Relaxed structures: BaSnO3

In BaSnO3, one Sn atom in 8 was replaced by Li, Zn or Se. All runs used one cell of 40 atoms, in which the atoms and the lattice relaxed.

BaSnO3 (Pm-3m), relaxed in r2SCAN+D3(BJ):
{"group": "Pm-3m", "cell": {"a": 4.119}, "sites": [["Ba", "1a", 0, 0, 0], ["O", "3c", 0, 0.5, 0.5], ["Sn", "1b", 0.5, 0.5, 0.5]]}

Li substituting for Sn in BaSnO3 (Pm-3m), 1 in 8, spin-polarized, relaxed in r2SCAN:
{"group": "Pm-3m", "cell": {"a": 8.293}, "sites": [["Ba", "8g", 0.2451, 0.2451, 0.2451], ["Li", "1a", 0, 0, 0], ["O", "6e", 0, 0, 0.2592], ["O", "6f", 0.2502, 0.5, 0.5], ["O", "12h", 0, 0.2521, 0.5], ["Sn", "1b", 0.5, 0.5, 0.5], ["Sn", "3c", 0, 0.5, 0.5], ["Sn", "3d", 0, 0, 0.5]]}

Li substituting for Sn in BaSnO3 (Pm-3m), 1 in 8, spin-polarized, relaxed in PBEsol:
{"group": "Pm-3m", "cell": {"a": 8.267}, "sites": [["Ba", "8g", 0.2442, 0.2442, 0.2442], ["Li", "1a", 0, 0, 0], ["O", "6e", 0, 0, 0.2578], ["O", "6f", 0.2503, 0.5, 0.5], ["O", "12h", 0, 0.252, 0.5], ["Sn", "1b", 0.5, 0.5, 0.5], ["Sn", "3c", 0, 0.5, 0.5], ["Sn", "3d", 0, 0, 0.5]]}

Li substituting for Sn in BaSnO3 (Pm-3m), 1 in 8, spin-polarized, relaxed in r2SCAN+D3(BJ):
{"group": "Pm-3m", "cell": {"a": 8.264}, "sites": [["Ba", "8g", 0.2451, 0.2451, 0.2451], ["Li", "1a", 0, 0, 0], ["O", "6e", 0, 0, 0.2583], ["O", "6f", 0.2501, 0.5, 0.5], ["O", "12h", 0, 0.2519, 0.5], ["Sn", "1b", 0.5, 0.5, 0.5], ["Sn", "3c", 0, 0.5, 0.5], ["Sn", "3d", 0, 0, 0.5]]}

Zn substituting for Sn in BaSnO3 (Pm-3m), 1 in 8, spin-polarized, relaxed in r2SCAN:
{"group": "Pm-3m", "cell": {"a": 8.267}, "sites": [["Ba", "8g", 0.2459, 0.2459, 0.2459], ["O", "6e", 0, 0, 0.2544], ["O", "6f", 0.2499, 0.5, 0.5], ["O", "12h", 0, 0.2511, 0.5], ["Sn", "1b", 0.5, 0.5, 0.5], ["Sn", "3c", 0, 0.5, 0.5], ["Sn", "3d", 0, 0, 0.5], ["Zn", "1a", 0, 0, 0]]}

Zn substituting for Sn in BaSnO3 (Pm-3m), 1 in 8, spin-polarized, relaxed in PBEsol (doubtful):
{"group": "Pm-3m", "cell": {"a": 8.242}, "sites": [["Ba", "8g", 0.2449, 0.2449, 0.2449], ["O", "6e", 0, 0, 0.2534], ["O", "6f", 0.25, 0.5, 0.5], ["O", "12h", 0, 0.2512, 0.5], ["Sn", "1b", 0.5, 0.5, 0.5], ["Sn", "3c", 0, 0.5, 0.5], ["Sn", "3d", 0, 0, 0.5], ["Zn", "1a", 0, 0, 0]]}

Zn substituting for Sn in BaSnO3 (Pm-3m), 1 in 8, spin-polarized, relaxed in r2SCAN+D3(BJ):
{"group": "Pm-3m", "cell": {"a": 8.24}, "sites": [["Ba", "8g", 0.2458, 0.2458, 0.2458], ["O", "6e", 0, 0, 0.2538], ["O", "6f", 0.2498, 0.5, 0.5], ["O", "12h", 0, 0.251, 0.5], ["Sn", "1b", 0.5, 0.5, 0.5], ["Sn", "3c", 0, 0.5, 0.5], ["Sn", "3d", 0, 0, 0.5], ["Zn", "1a", 0, 0, 0]]}

Se substituting for Sn in BaSnO3 (Pm-3m), 1 in 8, relaxed in r2SCAN:
{"group": "R3m", "cell": {"a": 11.701, "c": 14.342}, "sites": [["Ba", "3a", 0, 0, 0.0059], ["Ba", "3a", 0, 0, 0.5078], ["Ba", "9b", 0.168, 0.336, 0.8322], ["Ba", "9b", 0.1691, 0.3382, 0.3327], ["O", "9b", 0.0835, 0.167, 0.1672], ["O", "9b", 0.0871, 0.1743, 0.6656], ["O", "9b", 0.1544, 0.0772, 0.8329], ["O", "9b", 0.1668, 0.0834, 0.3337], ["O", "18c", 0.0024, 0.2477, 0.9973], ["O", "18c", 0.0028, 0.2553, 0.4971], ["Se", "3a", 0, 0, 0.7657], ["Sn", "3a", 0, 0, 0.2523], ["Sn", "9b", 0.1668, 0.3336, 0.0822], ["Sn", "9b", 0.1668, 0.3337, 0.5842]]}

Se substituting for Sn in BaSnO3 (Pm-3m), 1 in 8, relaxed in PBEsol:
{"group": "R3m", "cell": {"a": 11.654, "c": 14.277}, "sites": [["Ba", "3a", 0, 0, 0.0024], ["Ba", "3a", 0, 0, 0.5044], ["Ba", "9b", 0.167, 0.334, 0.8326], ["Ba", "9b", 0.1682, 0.3365, 0.3332], ["O", "9b", 0.0834, 0.1669, 0.1668], ["O", "9b", 0.0844, 0.1688, 0.667], ["O", "9b", 0.1588, 0.0794, 0.8317], ["O", "9b", 0.1668, 0.0834, 0.3335], ["O", "18c", 0.0013, 0.2486, 0.9983], ["O", "18c", 0.0017, 0.253, 0.4983], ["Se", "3a", 0, 0, 0.7579], ["Sn", "3a", 0, 0, 0.2511], ["Sn", "9b", 0.0002, 0.5001, 0.2506], ["Sn", "9b", 0.1667, 0.3334, 0.0827]]}

Se substituting for Sn in BaSnO3 (Pm-3m), 1 in 8, relaxed in r2SCAN+D3(BJ):
{"group": "R3m", "cell": {"a": 11.663, "c": 14.294}, "sites": [["Ba", "3a", 0, 0, 0.0053], ["Ba", "3a", 0, 0, 0.5072], ["Ba", "9b", 0.1678, 0.3357, 0.8322], ["Ba", "9b", 0.169, 0.338, 0.3328], ["O", "9b", 0.0835, 0.1671, 0.1672], ["O", "9b", 0.0868, 0.1737, 0.666], ["O", "9b", 0.1551, 0.0775, 0.8328], ["O", "9b", 0.1667, 0.0834, 0.3337], ["O", "18c", 0.0023, 0.2478, 0.9974], ["O", "18c", 0.0027, 0.255, 0.4973], ["Se", "3a", 0, 0, 0.7644], ["Sn", "3a", 0, 0, 0.2521], ["Sn", "9b", 0.1668, 0.3336, 0.0822], ["Sn", "9b", 0.1669, 0.3337, 0.5841]]}

Se substituting for Sn in BaSnO3 (Pm-3m), 1 in 8, relaxed in HSE06:
{"group": "R3m", "cell": {"a": 11.678, "c": 14.318}, "sites": [["Ba", "3a", 0, 0, 0.0071], ["Ba", "3a", 0, 0, 0.5095], ["Ba", "9b", 0.1684, 0.3368, 0.8322], ["Ba", "9b", 0.1694, 0.3387, 0.3327], ["O", "9b", 0.0835, 0.167, 0.1673], ["O", "9b", 0.0877, 0.1755, 0.6653], ["O", "9b", 0.1525, 0.0763, 0.833], ["O", "9b", 0.1669, 0.0834, 0.3336], ["O", "18c", 0.0028, 0.2473, 0.9969], ["O", "18c", 0.0033, 0.2563, 0.4966], ["Se", "3a", 0, 0, 0.7679], ["Sn", "3a", 0, 0, 0.2527], ["Sn", "9b", 0.1668, 0.3336, 0.082], ["Sn", "9b", 0.1669, 0.3338, 0.5844]]}
